AlAgMo2O8 (P-3m1)

AlAgMo2O8 was modelled from ScAgMo2O8 (P-3m1) by replacing Sc by Al.

HSE06: hybrid DFT (our DFT code), gave the structure
r2SCAN: meta-GGA DFT (our DFT code), relaxed for itself
PET-MAD-S 1.6+D3(BJ): machine-learned potential, relaxed for itself

Computing times, on virtual CPUs of a shared AMD EPYC server
Method | k-points | One run
HSE06 (our DFT code) | 5×5×4 | 55 s on 2 CPUs
r2SCAN (our DFT code) | 5×5×4 | 26 s on 1 CPU
mBEEF (VASP) | 5×5×4 | not given
r2SCAN+rVV10 (our DFT code) | 5×5×4 | 30 s on 1 CPU
DD-r2SCANH (VASP) | 3×3×2 | not given
HSE06+BSE (VASP) | 5×5×4 | not given
PET-MAD-S 1.6+D3(BJ) | n/a | under 1 s on 1 CPU
One run is the wall time to compute the 12-atom cell from scratch, at fixed geometry with those k-points, plus any analysis of its bands, orbitals and charges, which differs between methods. One run of DD-r2SCANH (VASP) leaves out the run for its permittivity. The time of a method with +BSE in its name includes its semilocal bands and screening, but not the run whose gap it borrows.

A machine-learned potential finds that this structure, once disturbed, distorts and gains at least 17 meV per atom.

The crystal is trigonal (P-3m1). Its primitive cell in POSCAR format:
AlAgMo2O8
1.0
5.5527 0 0
-2.7763 4.8087 0
0 0 6.4946
O Al Mo Ag
8 1 2 1
Direct
0.3333 0.6667 0.9797
0.6667 0.3333 0.0203
0.1586 0.8414 0.3276
0.8414 0.1586 0.6724
0.1586 0.3172 0.3276
0.8414 0.6828 0.6724
0.6828 0.8414 0.3276
0.3172 0.1586 0.6724
0 0 0.5
0.3333 0.6667 0.2415
0.6667 0.3333 0.7585
0 0 0

Property | HSE06 | r2SCAN | PET-MAD-S 1.6+D3(BJ)
Band gap (eV) | 4.91 | 3.36 | n/a
Formation energy (eV/atom) | −1.957 | −2.109 | n/a
Volume per atom (Å³) | 14.45 | 14.10 | 13.96
Harmonic-mean electron mass (m_e) | 1.788 | 1.972 | n/a
Highest TO phonon at Γ (cm⁻¹) | n/a | n/a | 983

In HSE06 the gap is indirect. The hybrid DD-r2SCANH in the program VASP disagrees on the band gap, giving 6.36 eV. Excitons were added by the Bethe-Salpeter equation (HSE06+BSE, in VASP), on PBEsol bands moved rigidly to the gap of HSE06. In tests, such excitons' binding energies lay up to 35% above those of published calculations. The ions are held still. In a polar crystal their screening weakens the real binding, at times severalfold if it is well under 1 eV. The equation's k-mesh and limited bands can put its refractive index 5% off, or 10% near the absorption edge. HSE06's gap is often 1 to 3 eV too narrow in a wide-gap crystal, and about 1 eV in a thin film, which puts the excitons too low by as much, and an index up to 15% too high. In HSE06+BSE, the lowest direct exciton's binding energy is 1.79 eV, the lowest bright exciton's energy is 3.70 eV and the mean refractive index at 589 nm is 2.00. The binding energy counts from the smallest direct gap, and that exciton is dark or weak.

At 0 K, PBEsol in our DFT code finds it unstable, with imaginary vibration at the zone centre (down to 64i cm⁻¹).